Relaxed structures: MgPtAl5

One point defect at a time was put into MgPtAl5: Al-on-Mg antisite; Al vacancy (12-fold site); Mg-on-Pt antisite. The perfect cell has 28 atoms. Its lattice was held, and the atoms relaxed.

A neutral Al-on-Mg antisite in MgPtAl5 (P4/mmm), 28-atom cell, relaxed in r2SCAN:
{"group": "I4/mmm", "cell": {"a": 8.444, "c": 13.542}, "sites": [["Al", "2a", 0, 0, 0], ["Al", "8h", 0.2456, 0.2456, 0], ["Al", "16n", 0, 0.2447, 0.1455], ["Al", "16n", 0, 0.253, 0.3563], ["Mg", "2b", 0, 0, 0.5], ["Mg", "4c", 0, 0.5, 0], ["Pt", "4d", 0, 0.5, 0.25], ["Pt", "4e", 0, 0, 0.2579]]}

A neutral Al-on-Mg antisite in MgPtAl5 (P4/mmm), 28-atom cell, relaxed in PBEsol:
{"group": "I4/mmm", "cell": {"a": 8.432, "c": 13.613}, "sites": [["Al", "2a", 0, 0, 0], ["Al", "8h", 0.2461, 0.2461, 0], ["Al", "16n", 0, 0.2453, 0.1456], ["Al", "16n", 0, 0.2526, 0.3559], ["Mg", "2b", 0, 0, 0.5], ["Mg", "4c", 0, 0.5, 0], ["Pt", "4d", 0, 0.5, 0.25], ["Pt", "4e", 0, 0, 0.2568]]}

A neutral Al vacancy (12-fold site) in MgPtAl5 (P4/mmm), 28-atom cell, relaxed in r2SCAN:
{"group": "I4/mmm", "cell": {"a": 8.444, "c": 13.542}, "sites": [["Al", "2a", 0, 0, 0], ["Al", "4c", 0, 0.5, 0], ["Al", "16n", 0, 0.2484, 0.3539], ["Al", "16n", 0, 0.2513, 0.1438], ["Mg", "8h", 0.2431, 0.2431, 0.5], ["Pt", "8f", 0.25, 0.25, 0.25]]}

A neutral Al vacancy (12-fold site) in MgPtAl5 (P4/mmm), 28-atom cell, relaxed in PBEsol:
{"group": "I4/mmm", "cell": {"a": 8.432, "c": 13.613}, "sites": [["Al", "2a", 0, 0, 0], ["Al", "4c", 0, 0.5, 0], ["Al", "16n", 0, 0.2491, 0.353], ["Al", "16n", 0, 0.251, 0.1437], ["Mg", "8h", 0.241, 0.241, 0.5], ["Pt", "8f", 0.25, 0.25, 0.25]]}

A neutral Mg-on-Pt antisite in MgPtAl5 (P4/mmm), 28-atom cell, relaxed in r2SCAN:
{"group": "I4/mmm", "cell": {"a": 8.444, "c": 13.542}, "sites": [["Al", "8f", 0.25, 0.25, 0.25], ["Al", "16n", 0, 0.248, 0.3936], ["Al", "16n", 0, 0.2582, 0.1093], ["Mg", "2a", 0, 0, 0], ["Mg", "4d", 0, 0.5, 0.25], ["Mg", "4e", 0, 0, 0.2443], ["Pt", "2b", 0, 0, 0.5], ["Pt", "4c", 0, 0.5, 0]]}

A neutral Mg-on-Pt antisite in MgPtAl5 (P4/mmm), 28-atom cell, relaxed in PBEsol:
{"group": "I4/mmm", "cell": {"a": 8.432, "c": 13.613}, "sites": [["Al", "8f", 0.25, 0.25, 0.25], ["Al", "16n", 0, 0.2481, 0.3941], ["Al", "16n", 0, 0.2583, 0.1091], ["Mg", "2a", 0, 0, 0], ["Mg", "4d", 0, 0.5, 0.25], ["Mg", "4e", 0, 0, 0.2445], ["Pt", "2b", 0, 0, 0.5], ["Pt", "4c", 0, 0.5, 0]]}
